Crystal record: Hf3Ge3N4O6 (Amm2)

Hf3Ge3N4O6 was modelled from Hf3N2O3 (Cmcm) by replacing 50% of the Hf by Ge in an ordered pattern.

Structure relaxed by PBEsol in a DFT program. Also run on that structure: the hybrid HSE06. Relaxed separately: the machine-learned potential MACE-MPA-0+D3(BJ).

Computing times, on virtual CPUs of a shared Intel Xeon (Granite Rapids) server
Method | k-points | One run
PBEsol | 7×7×3 | 3.8 min on 1 CPU
r2SCAN+rVV10 | 7×7×3 | 2 min on 1 CPU
HSE06 | 4×4×2 | 2.8 min on 4 CPUs
MACE-MPA-0+D3(BJ) | n/a | under 1 s on 1 CPU
One run is the wall time to compute the 16-atom cell from scratch, at fixed geometry with those k-points, plus any analysis of its bands, orbitals and charges, which differs between methods.

A machine-learned potential finds that this structure, once disturbed, distorts and gains at least 25 meV per atom.

Property | Method and value
Band gap (eV) | PBEsol gives 1.03, HSE06 gives 2.24
Formation energy (eV/atom) | PBEsol gives −1.725, MACE-MPA-0+D3(BJ) gives −1.842
Volume per atom (Å³) | PBEsol gives 12.50, MACE-MPA-0+D3(BJ) gives 12.57
Bulk modulus (GPa) | MACE-MPA-0+D3(BJ) gives 150
Harmonic-mean electron mass (m_e) | PBEsol gives 0.321

In PBEsol the gap is direct.

At 0 K, PBEsol finds it unstable, with imaginary vibration at the zone centre (down to 74i cm⁻¹).

data_Hf3Ge3N4O6
_symmetry_space_group_name_H-M 'Amm2'
_symmetry_Int_Tables_number 38
_cell_length_a 10.255
_cell_length_b 3.817
_cell_length_c 10.218
_cell_angle_alpha 90
_cell_angle_beta 90
_cell_angle_gamma 90
loop_
_atom_site_label
_atom_site_fract_x
_atom_site_fract_y
_atom_site_fract_z
N1 0.1557 0 0.2941
N2 0.3236 0 0.6928
O1 0.5 0 0.2592
O2 0.1267 0 0.0501
O3 0 0 0.7325
O4 0.3576 0 0.9672
Ge1 0 0 0.1853
Ge2 0.2909 0 0.1407
Hf1 0.5 0 0.8182
Hf2 0.184 0 0.8576